Relaxed structures: Ti5ZnAl4

In Ti5ZnAl4, every Zn atom was replaced by Ga, Ag or In. Each began in the structure of Ti5ZnAl4, and the atoms and the lattice relaxed within its symmetry.

Ti5ZnAl4 (P4/mmm), relaxed in vdW-DF3-opt2 (Quantum ESPRESSO):
{"group": "P4/mmm", "cell": {"a": 2.794, "c": 20.146}, "sites": [["Al", "2h", 0.5, 0.5, 0.1014], ["Al", "2h", 0.5, 0.5, 0.3037], ["Ti", "1a", 0, 0, 0], ["Ti", "2g", 0, 0, 0.2027], ["Ti", "2g", 0, 0, 0.4034], ["Zn", "1d", 0.5, 0.5, 0.5]]}

Ti5ZnAl4 (P4/mmm), relaxed in LDA (VASP):
{"group": "P4/mmm", "cell": {"a": 2.759, "c": 19.882}, "sites": [["Al", "2h", 0.5, 0.5, 0.1017], ["Al", "2h", 0.5, 0.5, 0.3043], ["Ti", "1a", 0, 0, 0], ["Ti", "2g", 0, 0, 0.2032], ["Ti", "2g", 0, 0, 0.4042], ["Zn", "1d", 0.5, 0.5, 0.5]]}

Ti5ZnAl4 (P4/mmm), relaxed in rev-vdW-DF2 (CP2K):
{"group": "P4/mmm", "cell": {"a": 2.803, "c": 20.286}, "sites": [["Al", "2h", 0.5, 0.5, 0.1012], ["Al", "2h", 0.5, 0.5, 0.3033], ["Ti", "1a", 0, 0, 0], ["Ti", "2g", 0, 0, 0.2023], ["Ti", "2g", 0, 0, 0.4027], ["Zn", "1d", 0.5, 0.5, 0.5]]}

Ti5GaAl4 (P4/mmm), relaxed in PBEsol (our DFT code):
{"group": "P4/mmm", "cell": {"a": 2.79, "c": 20.1}, "sites": [["Al", "2h", 0.5, 0.5, 0.1007], ["Al", "2h", 0.5, 0.5, 0.3023], ["Ga", "1d", 0.5, 0.5, 0.5], ["Ti", "1a", 0, 0, 0], ["Ti", "2g", 0, 0, 0.2013], ["Ti", "2g", 0, 0, 0.4034]]}

Ti5GaAl4 (P4/mmm), relaxed in LDA (VASP):
{"group": "P4/mmm", "cell": {"a": 2.762, "c": 19.944}, "sites": [["Al", "2h", 0.5, 0.5, 0.1007], ["Al", "2h", 0.5, 0.5, 0.3025], ["Ga", "1d", 0.5, 0.5, 0.5], ["Ti", "1a", 0, 0, 0], ["Ti", "2g", 0, 0, 0.2014], ["Ti", "2g", 0, 0, 0.4038]]}

Ti5AgAl4 (P4/mmm), relaxed in PBEsol (our DFT code):
{"group": "P4/mmm", "cell": {"a": 2.797, "c": 20.265}, "sites": [["Ag", "1d", 0.5, 0.5, 0.5], ["Al", "2h", 0.5, 0.5, 0.1002], ["Al", "2h", 0.5, 0.5, 0.2996], ["Ti", "1a", 0, 0, 0], ["Ti", "2g", 0, 0, 0.2003], ["Ti", "2g", 0, 0, 0.3959]]}

Ti5AgAl4 (P4/mmm), relaxed in LDA (VASP):
{"group": "P4/mmm", "cell": {"a": 2.77, "c": 20.086}, "sites": [["Ag", "1d", 0.5, 0.5, 0.5], ["Al", "2h", 0.5, 0.5, 0.1003], ["Al", "2h", 0.5, 0.5, 0.2999], ["Ti", "1a", 0, 0, 0], ["Ti", "2g", 0, 0, 0.2005], ["Ti", "2g", 0, 0, 0.3963]]}

Ti5InAl4 (P4/mmm), relaxed in PBEsol (our DFT code):
{"group": "P4/mmm", "cell": {"a": 2.835, "c": 20.283}, "sites": [["Al", "2h", 0.5, 0.5, 0.0984], ["Al", "2h", 0.5, 0.5, 0.2941], ["In", "1d", 0.5, 0.5, 0.5], ["Ti", "1a", 0, 0, 0], ["Ti", "2g", 0, 0, 0.1969], ["Ti", "2g", 0, 0, 0.3896]]}

Ti5InAl4 (P4/mmm), relaxed in vdW-DF3-opt2 (Quantum ESPRESSO):
{"group": "P4/mmm", "cell": {"a": 2.842, "c": 20.397}, "sites": [["Al", "2h", 0.5, 0.5, 0.0984], ["Al", "2h", 0.5, 0.5, 0.294], ["In", "1d", 0.5, 0.5, 0.5], ["Ti", "1a", 0, 0, 0], ["Ti", "2g", 0, 0, 0.1969], ["Ti", "2g", 0, 0, 0.3895]]}

Ti5InAl4 (P4/mmm), relaxed in LDA (VASP):
{"group": "P4/mmm", "cell": {"a": 2.809, "c": 20.091}, "sites": [["Al", "2h", 0.5, 0.5, 0.0984], ["Al", "2h", 0.5, 0.5, 0.2941], ["In", "1d", 0.5, 0.5, 0.5], ["Ti", "1a", 0, 0, 0], ["Ti", "2g", 0, 0, 0.1968], ["Ti", "2g", 0, 0, 0.3897]]}

Ti5InAl4 (P4/mmm), relaxed in rev-vdW-DF2 (CP2K):
{"group": "P4/mmm", "cell": {"a": 2.856, "c": 20.471}, "sites": [["Al", "2h", 0.5, 0.5, 0.0983], ["Al", "2h", 0.5, 0.5, 0.2938], ["In", "1d", 0.5, 0.5, 0.5], ["Ti", "1a", 0, 0, 0], ["Ti", "2g", 0, 0, 0.1967], ["Ti", "2g", 0, 0, 0.3891]]}
